Crystal record: Ta4GaC3 (P63/mmc)

The starting structure is a calculated one, made by putting other elements into a structure from the Materials Project or the Crystallography Open Database and relaxing it with the learned potential PET-OMat.

Structure relaxed by r2SCAN in our DFT code. Relaxed separately: PBEsol (our DFT code), the machine-learned potential PET-MAD-S 1.6 and the hybrid HSE06 (our DFT code).

Computing times, on virtual CPUs of a shared AMD EPYC server
Method | k-points | One run
r2SCAN (our DFT code) | 12×12×2 | 73 s on 1 CPU
r2SCAN (VASP) | 12×12×2 | not given
PBEsol (our DFT code) | 12×12×2 | 46 s on 1 CPU
r2SCAN+D3(BJ) (our DFT code) | 12×12×2 | 49 s on 1 CPU
HSE06 (our DFT code) | 11×11×2 | 52 s on 8 CPUs
HSEsol (our DFT code) | 11×11×2 | 64 s on 8 CPUs
PET-MAD-S 1.6 | n/a | under 1 s on 1 CPU
One run is the wall time to compute the 16-atom cell from scratch, at fixed geometry with those k-points, plus any analysis of its bands, orbitals and charges, which differs between methods.

The formation energy's elemental references include diamond-cubic C. HSE06 tends to make a metal's bands too wide and its moments too large, so a GGA is often nearer to measurement. The density of states is a broadened average over interpolated bands, and can be 20% or more from the value at the Fermi level itself.

The crystal is hexagonal (P63/mmc). Its primitive cell in POSCAR format:
Ta4GaC3
1.0
3.137 0 0
-1.5685 2.7167 0
0 0 23.8118
C Ga Ta
6 2 8
Direct
0 0 0
0 0 0.5
0.3333 0.6667 0.6092
0.6667 0.3333 0.3908
0.6667 0.3333 0.1092
0.3333 0.6667 0.8908
0.3333 0.6667 0.25
0.6667 0.3333 0.75
0 0 0.159
0 0 0.841
0 0 0.659
0 0 0.341
0.3333 0.6667 0.0561
0.6667 0.3333 0.9439
0.6667 0.3333 0.5561
0.3333 0.6667 0.4439

Property | Method and value
Formation energy (eV/atom) | r2SCAN gives −0.699, PBEsol gives −0.667, PET-MAD-S 1.6 gives −0.688, HSE06 gives −0.729
Bulk modulus (GPa) | PBEsol gives 255, PET-MAD-S 1.6 gives 198, HSE06 gives 259
Density of states within 0.4 eV of E_F (states/eV per atom) | r2SCAN gives 0.29, PBEsol gives 0.29, HSE06 gives 0.26
Shear modulus (GPa) | PBEsol gives 160, PET-MAD-S 1.6 gives 100, HSE06 gives 161

At 0 K, PBEsol finds no imaginary vibration at the zone centre.